Relaxed structures: Ca6S5

Superlattices of Ca6S5 and Ba6S5 were built with (001) interfaces. Each has n planes of Ca and then n of Ba, and n was varied. Each stands free: its atoms and lattice relaxed, so the two kinds of layer share one in-plane lattice. The two pure crystals are given unstrained, in the same structure.

Ca6S5 (C2/m), relaxed in r2SCAN (VASP):
{"group": "C2/m", "cell": {"a": 6.966, "b": 12.064, "c": 6.967, "beta": 109.48}, "sites": [["Ca", "4i", 0.2491, 0.5, 0.2504], ["Ca", "8j", 0.2492, 0.3339, 0.7491], ["S", "2a", 0, 0, 0], ["S", "4g", 0, 0.333, 0], ["S", "4h", 0, 0.1666, 0.5]]}

Ca6S5 (C2/m), relaxed in PBEsol (VASP):
{"group": "C2/m", "cell": {"a": 6.886, "b": 11.926, "c": 6.888, "beta": 109.49}, "sites": [["Ca", "4i", 0.2494, 0.5, 0.2499], ["Ca", "8j", 0.2493, 0.3337, 0.7491], ["S", "2a", 0, 0, 0], ["S", "4g", 0, 0.3327, 0], ["S", "4h", 0, 0.1665, 0.5]]}

Ba3Ca3S5 (Cm), 1 + 1 superlattice, relaxed in PBEsol (VASP):
{"group": "Cm", "cell": {"a": 7.294, "b": 12.631, "c": 7.357, "beta": 109.28}, "sites": [["Ba", "2a", 0.2479, 0, 0.7505], ["Ba", "4b", 0.2514, 0.3319, 0.7491], ["Ca", "2a", 0.2589, 0.5, 0.2425], ["Ca", "4b", 0.242, 0.1724, 0.2434], ["S", "2a", 0.0127, 0, 0.0271], ["S", "4b", 0.0069, 0.3343, 0.0271], ["S", "4b", 0.4899, 0.3334, 0.4704]]}

Ba3Ca3S5 (C2/m), 2 + 2 superlattice, relaxed in PBEsol (VASP):
{"group": "C2/m", "cell": {"a": 7.29, "b": 12.614, "c": 14.139, "beta": 99.85}, "sites": [["Ba", "4i", 0.126, 0, 0.3651], ["Ba", "8j", 0.1199, 0.3315, 0.3645], ["Ca", "4i", 0.1415, 0.5, 0.8902], ["Ca", "8j", 0.123, 0.1726, 0.8884], ["S", "2a", 0, 0, 0], ["S", "2d", 0, 0.5, 0.5], ["S", "4g", 0, 0.3361, 0], ["S", "4h", 0, 0.1676, 0.5], ["S", "8j", 0.2407, 0.1667, 0.2212]]}

Ba6S5 (C2/m), relaxed in PBEsol (VASP):
{"group": "C2/m", "cell": {"a": 7.745, "b": 13.402, "c": 7.746, "beta": 109.49}, "sites": [["Ba", "4i", 0.2441, 0, 0.7559], ["Ba", "8j", 0.245, 0.1706, 0.2472], ["S", "2a", 0, 0, 0], ["S", "4g", 0, 0.3329, 0], ["S", "4h", 0, 0.1664, 0.5]]}
